Relaxed structures: InGa2AlSb4

In InGa2AlSb4, every Sb atom was replaced by P or As. Each began in the structure of InGa2AlSb4, and the atoms and the lattice relaxed within its symmetry.

InGa2AlSb4 (P-42m), relaxed in HSE06 (VASP):
{"group": "P-42m", "cell": {"a": 6.242, "c": 6.254}, "sites": [["Al", "1c", 0, 0, 0.5], ["Ga", "2e", 0, 0.5, 0], ["In", "1b", 0.5, 0.5, 0.5], ["Sb", "4n", 0.2424, 0.2424, 0.7584]]}

InGa2AlSb4 (P-42m), relaxed in PBEsol (VASP):
{"group": "P-42m", "cell": {"a": 6.221, "c": 6.24}, "sites": [["Al", "1c", 0, 0, 0.5], ["Ga", "2e", 0, 0.5, 0], ["In", "1b", 0.5, 0.5, 0.5], ["Sb", "4n", 0.2425, 0.2425, 0.7592]]}

InGa2AlSb4 (P-42m), relaxed in SOGGA11 (VASP):
{"group": "P-42m", "cell": {"a": 6.254, "c": 6.273}, "sites": [["Al", "1c", 0, 0, 0.5], ["Ga", "2e", 0, 0.5, 0], ["In", "1b", 0.5, 0.5, 0.5], ["Sb", "4n", 0.2406, 0.2406, 0.76]]}

InGa2AlSb4 (P-42m), relaxed in HSEsol (VASP):
{"group": "P-42m", "cell": {"a": 6.184, "c": 6.2}, "sites": [["Al", "1c", 0, 0, 0.5], ["Ga", "2e", 0, 0.5, 0], ["In", "1b", 0.5, 0.5, 0.5], ["Sb", "4n", 0.2427, 0.2427, 0.7591]]}

InGa2AlP4 (P-42m), relaxed in HSE06 (VASP):
{"group": "P-42m", "cell": {"a": 5.565, "c": 5.581}, "sites": [["Al", "1c", 0, 0, 0.5], ["Ga", "2e", 0, 0.5, 0], ["In", "1b", 0.5, 0.5, 0.5], ["P", "4n", 0.2396, 0.2396, 0.7597]]}

InGa2AlP4 (P-42m), relaxed in PBEsol (VASP):
{"group": "P-42m", "cell": {"a": 5.546, "c": 5.571}, "sites": [["Al", "1c", 0, 0, 0.5], ["Ga", "2e", 0, 0.5, 0], ["In", "1b", 0.5, 0.5, 0.5], ["P", "4n", 0.2397, 0.2397, 0.7606]]}

InGa2AlP4 (P-42m), relaxed in SOGGA11 (VASP):
{"group": "P-42m", "cell": {"a": 5.572, "c": 5.595}, "sites": [["Al", "1c", 0, 0, 0.5], ["Ga", "2e", 0, 0.5, 0], ["In", "1b", 0.5, 0.5, 0.5], ["P", "4n", 0.237, 0.237, 0.7609]]}

InGa2AlAs4 (P-42m), relaxed in HSE06 (VASP):
{"group": "P-42m", "cell": {"a": 5.772, "c": 5.785}, "sites": [["Al", "1c", 0, 0, 0.5], ["As", "4n", 0.2402, 0.2402, 0.7589], ["Ga", "2e", 0, 0.5, 0], ["In", "1b", 0.5, 0.5, 0.5]]}

InGa2AlAs4 (P-42m), relaxed in PBEsol (VASP):
{"group": "P-42m", "cell": {"a": 5.765, "c": 5.786}, "sites": [["Al", "1c", 0, 0, 0.5], ["As", "4n", 0.2403, 0.2403, 0.7597], ["Ga", "2e", 0, 0.5, 0], ["In", "1b", 0.5, 0.5, 0.5]]}

InGa2AlAs4 (P-42m), relaxed in SOGGA11 (VASP):
{"group": "P-42m", "cell": {"a": 5.779, "c": 5.801}, "sites": [["Al", "1c", 0, 0, 0.5], ["As", "4n", 0.2379, 0.2379, 0.7602], ["Ga", "2e", 0, 0.5, 0], ["In", "1b", 0.5, 0.5, 0.5]]}

InGa2AlAs4 (P-42m), relaxed in HSEsol (VASP):
{"group": "P-42m", "cell": {"a": 5.726, "c": 5.745}, "sites": [["Al", "1c", 0, 0, 0.5], ["As", "4n", 0.2405, 0.2405, 0.7596], ["Ga", "2e", 0, 0.5, 0], ["In", "1b", 0.5, 0.5, 0.5]]}
